Relaxed structures: Au3In3Sb

Films of Au3In3Sb were cut with (0001), (11-20) or (10-11) faces. Each has the bulk's composition, and bare surfaces. Indices refer to the conventional cell of the ordered crystal (R-3). The in-plane lattice was held at the bulk's, and all atoms relaxed.

The (0001) surface of Au3In3Sb (R-3), 11.2 Å film, relaxed in r2SCAN:
28
Lattice="8.3629 0 0 -4.1815 7.2425 0 0 0 21.9523" pbc="T T F"
In 2.924 0.33 6.397
In 6.616 2.367 6.397
In 3.005 4.546 6.397
Au 1.186 2.481 6.845
Au -2.625 4.975 6.845
Au 1.44 7.029 6.845
Sb 0 0 8.144
Sb 0 4.828 8.195
Au -1.121 2.332 9.427
Au 2.722 5.106 9.427
Au -1.602 7.047 9.427
In 5.28 0.371 9.738
In 1.863 2.485 9.738
In 5.402 4.387 9.738
In -1.098 2.043 12.215
In 2.961 5.27 12.215
In -1.863 7.172 12.215
Au 5.302 0.082 12.526
Au 1.602 2.61 12.526
Au 5.64 4.55 12.526
Sb 4.181 2.414 13.808
Sb 0 4.828 13.757
Au -1.44 2.628 15.108
Au 2.625 4.682 15.108
Au -1.186 7.175 15.108
In 5.929 0.047 15.555
In 1.258 2.085 15.555
In 5.358 5.111 15.555

The (0001) surface of Au3In3Sb (R-3), 11.2 Å film, relaxed in PBEsol:
28
Lattice="8.3071 0 0 -4.1535 7.1941 0 0 0 21.9523" pbc="T T F"
In 2.987 0.397 6.536
In 6.47 2.388 6.536
In 3.004 4.409 6.536
Au 1.127 2.424 6.911
Au -2.618 5.006 6.911
Au 1.491 6.959 6.911
Sb 0 0 8.064
Sb 0 4.796 8.136
Au -1.079 2.332 9.433
Au 2.674 5.094 9.433
Au -1.595 6.963 9.433
In 5.243 0.392 9.761
In 1.872 2.457 9.761
In 5.346 4.345 9.761
In -1.09 2.006 12.192
In 2.961 5.248 12.192
In -1.872 7.135 12.192
Au 5.232 0.066 12.519
Au 1.595 2.63 12.519
Au 5.633 4.498 12.519
Sb 0 4.796 13.817
Sb 4.154 2.398 13.888
Au -1.491 2.634 15.041
Au 2.618 4.586 15.041
Au -1.127 7.168 15.041
In 5.991 0.01 15.417
In 1.167 2.001 15.417
In 5.303 5.183 15.417

The (11-20) surface of Au3In3Sb (R-3), 8.3 Å film, relaxed in r2SCAN:
28
Lattice="7.4583 0.0194 0 -1.9476 11.0351 0 0 0 20.8586" pbc="T T F"
Sb 3.792 8.495 7.199
In 4.774 1.286 7.318
In -0.621 8.216 7.315
Au 1.42 9.996 7.293
Au -0.451 2.693 7.851
In 1.335 0.632 8.133
Sb 6.281 5.381 8.245
In 1.864 3.967 8.617
Au 3.558 6.237 8.707
Au 5.051 9.773 9.261
In 2.067 8.705 9.795
Au 3.156 1.858 9.94
Au 0.766 6.182 10.109
In 5.879 1.24 10.265
In 4.334 4.306 10.593
Au 0.041 10.381 10.749
Au -0.4 3.669 10.919
In -1.259 7.858 11.064
Au 3.215 6.809 11.597
In 0.891 1.56 12.242
Au 4.708 10.345 12.152
Sb 3.933 0.166 12.614
In 1.42 4.895 12.725
Au 3.206 2.834 13.007
In 5.439 4.26 13.541
In 1.428 8.346 13.544
Au -0.613 6.566 13.566
Sb 4.474 8.087 13.659

The (11-20) surface of Au3In3Sb (R-3), 8.3 Å film, relaxed in PBEsol:
28
Lattice="7.3706 -0.0131 0 -1.9725 10.929 0 0 0 20.8586" pbc="T T F"
Sb 3.689 8.346 7.088
In 4.679 1.331 7.329
Au 1.416 9.886 7.331
In -0.663 8.187 7.378
Au -0.445 2.718 7.901
In 1.299 0.618 8.103
Sb 6.216 5.35 8.359
In 1.869 3.959 8.686
Au 3.543 6.263 8.832
Au 4.867 9.635 9.191
In 2.144 8.709 9.877
Au 3.097 1.785 9.971
In 5.823 1.21 10.201
Au 0.813 6.194 10.179
In 4.247 4.235 10.658
Au -0.086 10.193 10.679
Au -0.398 3.673 10.887
In 5.953 7.664 10.982
Au 3.23 6.739 11.667
Au 4.554 10.11 12.026
In 0.83 1.499 12.173
Sb 3.853 0.095 12.499
In 1.4 4.84 12.756
Au 3.144 2.74 12.958
In 5.39 4.113 13.53
Au -0.69 6.501 13.527
In 1.389 8.2 13.481
Sb 4.408 8.028 13.771

The (10-11) surface of Au3In3Sb (R-3), 13.2 Å film, relaxed in r2SCAN:
28
Lattice="7.4584 -0.0155 0 -2.7554 6.9307 0 0 0 25.4171" pbc="T T F"
In 3.498 0.244 6.708
Au 5.49 2.144 6.998
In 3.497 3.901 7.377
Sb 6.963 0.134 8.114
Au 1.761 1.741 8.295
In -0.358 3.769 8.514
Au 1.723 5.596 8.805
Au 5.05 4.967 9.992
In -0.308 6.718 10.327
Sb 2.694 3.299 10.485
Au 0.066 1.617 10.735
In 2.984 6.553 11.359
In 5.774 3.377 12.081
Au 3.677 1.235 12.283
Au 3.005 4.334 13.134
In 0.908 2.192 13.336
In 0.943 5.947 14.058
Au -0.842 3.967 14.682
Sb 3.989 2.27 14.932
In 4.235 5.782 15.09
Au 1.632 0.602 15.425
Au 2.204 6.904 16.612
In -0.418 1.815 16.903
Au 4.921 3.828 17.122
Sb -0.28 5.435 17.303
In 3.185 1.668 18.04
Au 1.192 3.425 18.419
In 3.185 5.325 18.71

The (10-11) surface of Au3In3Sb (R-3), 13.2 Å film, relaxed in PBEsol:
28
Lattice="7.3706 0.0104 0 -2.699 6.8586 0 0 0 25.4171" pbc="T T F"
In 3.507 0.283 6.778
Au 5.465 2.201 6.968
In 3.472 3.924 7.403
Sb 6.864 0.197 8.135
Au 1.732 1.781 8.253
In -0.348 3.798 8.524
Au 1.749 5.604 8.902
Au 4.944 4.958 9.985
In -0.331 6.692 10.343
Sb 2.586 3.299 10.48
Au 0.075 1.643 10.709
In 2.982 6.552 11.428
In 5.711 3.393 12.076
Au 3.59 1.284 12.31
Au 3.032 4.258 13.107
In 0.911 2.149 13.341
In 0.942 5.848 13.989
Au -0.823 3.889 14.708
Sb 4.036 2.243 14.937
In 4.255 5.709 15.074
Au 1.679 0.584 15.432
Au 2.175 6.796 16.515
In -0.4 1.734 16.893
Au 4.891 3.761 17.164
Sb -0.241 5.345 17.282
In 3.151 1.618 18.015
Au 1.157 3.341 18.449
In 3.116 5.259 18.64
